Relaxed structures: Ta4Ru3Al

Films of Ta4Ru3Al with (110) faces were cut to different thicknesses. Each has the bulk's composition, and bare surfaces. Indices refer to the conventional cell of the ordered crystal (P4/mmm). The in-plane lattice was held at the bulk's, and all atoms relaxed.

Ta4Ru3Al (P4/mmm), relaxed in r2SCAN:
{"group": "P4/mmm", "cell": {"a": 3.013, "c": 14.201}, "sites": [["Al", "1b", 0, 0, 0.5], ["Ru", "1a", 0, 0, 0], ["Ru", "2g", 0, 0, 0.2298], ["Ta", "2h", 0.5, 0.5, 0.12], ["Ta", "2h", 0.5, 0.5, 0.3616]]}

Ta4Ru3Al (P4/mmm), relaxed in r2SCAN+D3(BJ)-ATM:
{"group": "P4/mmm", "cell": {"a": 3.006, "c": 14.162}, "sites": [["Al", "1b", 0, 0, 0.5], ["Ru", "1a", 0, 0, 0], ["Ru", "2g", 0, 0, 0.2303], ["Ta", "2h", 0.5, 0.5, 0.1201], ["Ta", "2h", 0.5, 0.5, 0.362]]}

The (110) surface of Ta4Ru3Al (P4/mmm), 4.2 Å film, relaxed in r2SCAN:
16
Lattice="14.2007 0 0 0 4.2606 0 0 0 15.1134" pbc="T T F"
Ta 1.557 0 6.381
Ta 12.644 0 6.381
Ta 4.743 0 6.637
Ta 9.457 0 6.637
Ru 0 2.13 6.592
Ru 3.112 2.13 6.592
Ru 11.089 2.13 6.592
Al 7.1 2.13 6.806
Al 7.1 0 8.308
Ru 0 0 8.521
Ru 3.112 0 8.522
Ru 11.089 0 8.522
Ta 4.743 2.13 8.477
Ta 9.457 2.13 8.477
Ta 1.557 2.13 8.732
Ta 12.644 2.13 8.732

The (110) surface of Ta4Ru3Al (P4/mmm), 4.2 Å film, relaxed in PBEsol:
16
Lattice="14.1998 0 0 0 4.2258 0 0 0 15.1134" pbc="T T F"
Ta 1.56 0 6.385
Ta 12.64 0 6.385
Ta 4.76 0 6.644
Ta 9.44 0 6.644
Ru 0 2.113 6.593
Ru 3.101 2.113 6.594
Ru 11.099 2.113 6.594
Al 7.1 2.113 6.779
Al 7.1 0 8.334
Ru 0 0 8.52
Ru 3.101 0 8.52
Ru 11.099 0 8.52
Ta 4.76 2.113 8.47
Ta 9.44 2.113 8.47
Ta 1.56 2.113 8.728
Ta 12.64 2.113 8.728

The (110) surface of Ta4Ru3Al (P4/mmm), 4.2 Å film, relaxed in r2SCAN+D3(BJ)-ATM:
16
Lattice="14.1628 0 0 0 4.2514 0 0 0 15.1134" pbc="T T F"
Ta 1.556 0 6.38
Ta 12.606 0 6.38
Ta 4.745 0 6.635
Ta 9.418 0 6.635
Ru 0 2.126 6.591
Ru 3.107 2.126 6.59
Ru 11.056 2.126 6.59
Al 7.081 2.126 6.796
Al 7.081 0 8.317
Ru 0 0 8.523
Ru 3.107 0 8.523
Ru 11.056 0 8.523
Ta 4.745 2.126 8.479
Ta 9.418 2.126 8.479
Ta 1.556 2.126 8.733
Ta 12.606 2.126 8.733

The (110) surface of Ta4Ru3Al (P4/mmm), 6.3 Å film, relaxed in r2SCAN:
24
Lattice="14.2007 0 0 0 4.2606 0 0 0 17.2268" pbc="T T F"
Ta 1.597 0 6.246
Ta 12.604 0 6.246
Ru 0 2.13 6.505
Ru 3.15 2.13 6.602
Ru 11.051 2.13 6.602
Al 7.1 2.13 6.705
Ta 4.783 0 6.755
Ta 9.418 0 6.755
Ru 0 0 8.613
Ru 3.04 0 8.613
Al 7.1 0 8.613
Ru 11.16 0 8.613
Ta 1.573 2.13 8.613
Ta 5.081 2.13 8.613
Ta 9.12 2.13 8.613
Ta 12.628 2.13 8.613
Ta 4.783 0 10.472
Ta 9.418 0 10.472
Al 7.1 2.13 10.522
Ru 3.15 2.13 10.624
Ru 11.051 2.13 10.624
Ru 0 2.13 10.722
Ta 1.597 0 10.981
Ta 12.604 0 10.981

The (110) surface of Ta4Ru3Al (P4/mmm), 6.3 Å film, relaxed in PBEsol:
24
Lattice="14.1998 0 0 0 4.2258 0 0 0 17.2268" pbc="T T F"
Ta 1.594 0 6.261
Ta 12.606 0 6.261
Ru 0 2.113 6.507
Ru 3.153 2.113 6.614
Ru 11.047 2.113 6.614
Al 7.1 2.113 6.701
Ta 4.772 0 6.751
Ta 9.428 0 6.751
Ru 0 0 8.613
Ru 3.045 0 8.613
Al 7.1 0 8.613
Ru 11.155 0 8.613
Ta 1.569 2.113 8.613
Ta 5.082 2.113 8.613
Ta 9.118 2.113 8.613
Ta 12.631 2.113 8.613
Ta 4.772 0 10.476
Ta 9.428 0 10.476
Al 7.1 2.113 10.526
Ru 3.153 2.113 10.613
Ru 11.047 2.113 10.613
Ru 0 2.113 10.72
Ta 1.594 0 10.966
Ta 12.606 0 10.966

The (110) surface of Ta4Ru3Al (P4/mmm), 6.3 Å film, relaxed in r2SCAN+D3(BJ)-ATM:
24
Lattice="14.1628 0 0 0 4.2514 0 0 0 17.2268" pbc="T T F"
Ta 1.596 0 6.248
Ta 12.566 0 6.248
Ru 0 2.126 6.507
Ru 3.149 2.126 6.602
Ru 11.014 2.126 6.602
Al 7.081 2.126 6.697
Ta 4.781 0 6.75
Ta 9.382 0 6.75
Ru 0 0 8.613
Ru 3.037 0 8.613
Al 7.081 0 8.613
Ru 11.126 0 8.613
Ta 1.572 2.126 8.613
Ta 5.073 2.126 8.613
Ta 9.089 2.126 8.613
Ta 12.591 2.126 8.613
Ta 4.781 0 10.477
Ta 9.382 0 10.477
Al 7.081 2.126 10.53
Ru 3.149 2.126 10.625
Ru 11.014 2.126 10.625
Ru 0 2.126 10.72
Ta 1.596 0 10.978
Ta 12.566 0 10.978

The (110) surface of Ta4Ru3Al (P4/mmm), 8.5 Å film, relaxed in r2SCAN:
32
Lattice="14.2007 0 0 0 4.2606 0 0 0 19.3402" pbc="T T F"
Ta 1.632 0 6.201
Ta 12.569 0 6.201
Ru 0 2.13 6.452
Ru 3.182 2.13 6.574
Ru 11.019 2.13 6.574
Ta 4.835 0 6.8
Ta 9.366 0 6.8
Al 7.1 2.13 6.783
Ru 0 0 8.533
Ta 1.596 2.13 8.498
Ta 12.605 2.13 8.498
Ru 3.061 0 8.616
Al 7.1 0 8.616
Ru 11.14 0 8.616
Ta 5.058 2.13 8.696
Ta 9.142 2.13 8.696
Ta 5.058 0 10.644
Ta 9.142 0 10.644
Ru 3.061 2.13 10.724
Al 7.1 2.13 10.724
Ru 11.14 2.13 10.724
Ta 1.596 0 10.843
Ta 12.605 0 10.843
Ru 0 2.13 10.808
Ta 4.835 2.13 12.541
Ta 9.366 2.13 12.541
Al 7.1 0 12.558
Ru 3.182 0 12.767
Ru 11.019 0 12.767
Ru 0 0 12.888
Ta 1.632 2.13 13.139
Ta 12.569 2.13 13.139

The (110) surface of Ta4Ru3Al (P4/mmm), 8.5 Å film, relaxed in PBEsol:
32
Lattice="14.1998 0 0 0 4.2258 0 0 0 19.3402" pbc="T T F"
Ta 1.626 0 6.219
Ta 12.574 0 6.219
Ru 0 2.113 6.462
Ru 3.184 2.113 6.588
Ru 11.016 2.113 6.588
Ta 4.82 0 6.803
Ta 9.38 0 6.803
Al 7.1 2.113 6.79
Ru 0 0 8.539
Ta 1.591 2.113 8.505
Ta 12.609 2.113 8.505
Ru 3.065 0 8.624
Al 7.1 0 8.618
Ru 11.135 0 8.624
Ta 5.052 2.113 8.695
Ta 9.148 2.113 8.695
Ta 5.052 0 10.645
Ta 9.148 0 10.645
Ru 3.065 2.113 10.716
Al 7.1 2.113 10.723
Ru 11.135 2.113 10.716
Ta 1.591 0 10.835
Ta 12.609 0 10.835
Ru 0 2.113 10.801
Ta 4.82 2.113 12.537
Ta 9.38 2.113 12.537
Al 7.1 0 12.55
Ru 3.184 0 12.753
Ru 11.016 0 12.753
Ru 0 0 12.878
Ta 1.626 2.113 13.121
Ta 12.574 2.113 13.121

The (110) surface of Ta4Ru3Al (P4/mmm), 8.5 Å film, relaxed in r2SCAN+D3(BJ)-ATM:
32
Lattice="14.1628 0 0 0 4.2514 0 0 0 19.3402" pbc="T T F"
Ta 1.631 0 6.204
Ta 12.532 0 6.204
Ru 0 2.126 6.455
Ru 3.18 2.126 6.576
Ru 10.983 2.126 6.576
Ta 4.833 0 6.798
Ta 9.33 0 6.798
Al 7.081 2.126 6.777
Ru 0 0 8.536
Ta 1.594 2.126 8.501
Ta 12.569 2.126 8.501
Ru 3.057 0 8.618
Al 7.081 0 8.619
Ru 11.105 0 8.618
Ta 5.051 2.126 8.698
Ta 9.112 2.126 8.698
Ta 5.051 0 10.642
Ta 9.112 0 10.642
Ru 3.057 2.126 10.723
Al 7.081 2.126 10.721
Ru 11.105 2.126 10.723
Ta 1.594 0 10.84
Ta 12.569 0 10.84
Ru 0 2.126 10.804
Ta 4.833 2.126 12.542
Ta 9.33 2.126 12.542
Al 7.081 0 12.563
Ru 3.18 0 12.765
Ru 10.983 0 12.765
Ru 0 0 12.885
Ta 1.631 2.126 13.136
Ta 12.532 2.126 13.136

The (110) surface of Ta4Ru3Al (P4/mmm), 10.6 Å film, relaxed in r2SCAN:
40
Lattice="14.2007 0 0 0 4.2606 0 0 0 21.4536" pbc="T T F"
Ta 1.642 0 6.166
Ta 12.558 0 6.166
Ru 0 2.13 6.421
Ru 3.227 2.13 6.566
Ru 10.973 2.13 6.566
Ta 4.887 0 6.81
Ta 9.313 0 6.81
Al 7.1 2.13 6.788
Ta 1.619 2.13 8.448
Ta 12.581 2.13 8.448
Ru 0 0 8.496
Ru 3.077 0 8.589
Ru 11.123 0 8.589
Al 7.1 0 8.688
Ta 5.088 2.13 8.727
Ta 9.113 2.13 8.727
Ta 1.612 0 10.727
Ta 5.011 0 10.727
Ta 9.189 0 10.727
Ta 12.588 0 10.727
Ru 0 2.13 10.727
Ru 3.08 2.13 10.727
Al 7.1 2.13 10.727
Ru 11.121 2.13 10.727
Ta 5.088 2.13 12.727
Ta 9.113 2.13 12.727
Al 7.1 0 12.766
Ru 3.077 0 12.864
Ru 11.123 0 12.864
Ru 0 0 12.958
Ta 1.619 2.13 13.006
Ta 12.581 2.13 13.006
Ta 4.887 0 14.644
Ta 9.313 0 14.644
Al 7.1 2.13 14.666
Ru 3.227 2.13 14.888
Ru 10.973 2.13 14.888
Ru 0 2.13 15.033
Ta 1.642 0 15.288
Ta 12.558 0 15.288

The (110) surface of Ta4Ru3Al (P4/mmm), 10.6 Å film, relaxed in PBEsol:
40
Lattice="14.1998 0 0 0 4.2258 0 0 0 21.4536" pbc="T T F"
Ta 1.636 0 6.2
Ta 12.564 0 6.2
Ru 0 2.113 6.431
Ru 3.232 2.113 6.587
Ru 10.968 2.113 6.587
Ta 4.872 0 6.82
Ta 9.327 0 6.82
Al 7.1 2.113 6.788
Ru 0 0 8.496
Ta 1.616 2.113 8.465
Ta 12.584 2.113 8.465
Ru 3.091 0 8.608
Ru 11.109 0 8.608
Al 7.1 0 8.69
Ta 5.088 2.113 8.727
Ta 9.112 2.113 8.727
Ta 1.604 0 10.727
Ta 4.998 0 10.727
Ta 9.201 0 10.727
Ta 12.596 0 10.727
Ru 0 2.113 10.727
Ru 3.094 2.113 10.727
Al 7.1 2.113 10.727
Ru 11.106 2.113 10.727
Ta 5.088 2.113 12.727
Ta 9.112 2.113 12.727
Ru 3.091 0 12.846
Al 7.1 0 12.764
Ru 11.109 0 12.846
Ru 0 0 12.957
Ta 1.616 2.113 12.988
Ta 12.584 2.113 12.988
Ta 4.872 0 14.634
Ta 9.327 0 14.634
Al 7.1 2.113 14.665
Ru 3.232 2.113 14.867
Ru 10.968 2.113 14.867
Ru 0 2.113 15.022
Ta 1.636 0 15.253
Ta 12.564 0 15.253

The (110) surface of Ta4Ru3Al (P4/mmm), 10.6 Å film, relaxed in r2SCAN+D3(BJ)-ATM:
40
Lattice="14.1628 0 0 0 4.2514 0 0 0 21.4536" pbc="T T F"
Ta 1.641 0 6.17
Ta 12.522 0 6.17
Ru 0 2.126 6.425
Ru 3.226 2.126 6.57
Ru 10.937 2.126 6.57
Ta 4.885 0 6.812
Ta 9.277 0 6.812
Al 7.081 2.126 6.788
Ru 0 0 8.5
Ta 1.617 2.126 8.452
Ta 12.546 2.126 8.452
Ru 3.074 0 8.592
Ru 11.089 0 8.592
Al 7.081 0 8.695
Ta 5.079 2.126 8.732
Ta 9.084 2.126 8.732
Ta 1.61 0 10.727
Ta 5.005 0 10.727
Ta 9.158 0 10.727
Ta 12.553 0 10.727
Ru 0 2.126 10.727
Ru 3.076 2.126 10.727
Al 7.081 2.126 10.727
Ru 11.087 2.126 10.727
Ta 5.079 2.126 12.722
Ta 9.084 2.126 12.722
Al 7.081 0 12.758
Ru 3.074 0 12.861
Ru 11.089 0 12.861
Ru 0 0 12.954
Ta 1.617 2.126 13.001
Ta 12.546 2.126 13.001
Ta 4.885 0 14.642
Ta 9.277 0 14.642
Al 7.081 2.126 14.666
Ru 3.226 2.126 14.884
Ru 10.937 2.126 14.884
Ru 0 2.126 15.029
Ta 1.641 0 15.283
Ta 12.522 0 15.283
